Crystal record: CaCoF4 (I41/a)

The starting structure is a calculated one from the Alexandria database (agm002147994).

HSE06: hybrid DFT (our DFT code), gave the structure
r2SCAN: meta-GGA DFT (our DFT code), relaxed for itself
MACE-MPA-0: machine-learned potential, relaxed for itself
r2SCAN+rVV10: meta-GGA DFT (our DFT code), relaxed for itself

Computing times, on virtual CPUs of a shared AMD EPYC server
Method | k-points | One run
HSE06 (our DFT code) | 7×7×7 | 76 s on 16 CPUs
HSE06 (VASP) | 3×3×3 | not given
r2SCAN (our DFT code) | 7×7×7 | 1.7 min on 2 CPUs
r2SCAN+rVV10 (our DFT code) | 7×7×7 | 67 s on 1 CPU
HSEsol (our DFT code) | 4×4×4 | 1.8 min on 2 CPUs
MACE-MPA-0 | n/a | under 1 s on 1 CPU
PBEsol+DMFT (w2dynamics) | 8×8×8 | not given
One run is the wall time to compute the 12-atom cell from scratch, at fixed geometry with those k-points, plus any analysis of its bands, orbitals and charges, which differs between methods. Semilocal runs correct the energies, forces and stresses of HSE06 (VASP) for a coarse k-mesh, and a single run's time leaves them out. DMFT's k-points and times are for primitive cells, which can have fewer atoms, and one run covers its bands and all the iterations of its loop.

Bulk CaCoF4 was computed with parallel spins. At its relaxed geometry under PBEsol, the lower of two antiparallel starts ends within 15 meV per magnetic atom, so the true order is left open.

The crystal is tetragonal, I41/a (No. 88, origin choice 1), with a = 5.300 Å, c = 11.029 Å. Its sites are F 16f (0.243, 0.184, 0.1587); Ca 4a (0, 0, 0); Co 4b (0, 0, 1/2). Ca has 8 F at 2.34 to 2.38 Å; Co has 4 F at 1.96 Å.

Property | HSE06 | r2SCAN | MACE-MPA-0 | r2SCAN+rVV10
Band gap (eV) | 5.68 | 2.66 | n/a | 2.67
Formation energy (eV/atom) | −3.305 | −3.224 | n/a | −3.253
Spin moment per atom (μB) | 0.50 | 0.50 | n/a | 0.50
Volume per atom (Å³) | 12.91 | 12.52 | 13.35 | 12.29
Highest TO phonon at Γ (cm⁻¹) | n/a | n/a | 452 | n/a

In HSE06 the valence edge is mainly Co d. Local-orbital LDA in the program CP2K disagrees on the band gap, giving 0.74 eV. PBEsol in our DFT code disagrees on the band gap, giving 1.10 eV. Dynamical mean-field theory (PBEsol+DMFT in w2dynamics; U = 8.1 eV and J = 0.88 eV on Co d; a static U of 12 eV on F p) describes the paramagnet at 600 K. Such results depend on U and J. The paramagnet is an insulator, but the Monte Carlo doesn't settle the size of its gap. It has unscreened d moments of up to 2.9 μB.

At 0 K, PBEsol in our DFT code finds it unstable against strain.